Relaxed structures: AlN

The crystal structure of AlN was changed from wurtzite to WC type or zinc blende. The composition was held, and the atoms and the lattice relaxed within each structure's symmetry.

AlN (P-6m2), unstable to distortion according to a learned potential, relaxed in PBEsol (VASP):
{"group": "P-6m2", "cell": {"a": 2.818, "c": 2.569}, "sites": [["Al", "1a", 0, 0, 0], ["N", "1d", "1/3", "2/3", 0.5]]}

AlN (P-6m2), unstable to distortion according to a learned potential, relaxed in LDA (Quantum ESPRESSO):
{"group": "P-6m2", "cell": {"a": 2.798, "c": 2.551}, "sites": [["Al", "1a", 0, 0, 0], ["N", "1d", "1/3", "2/3", 0.5]]}
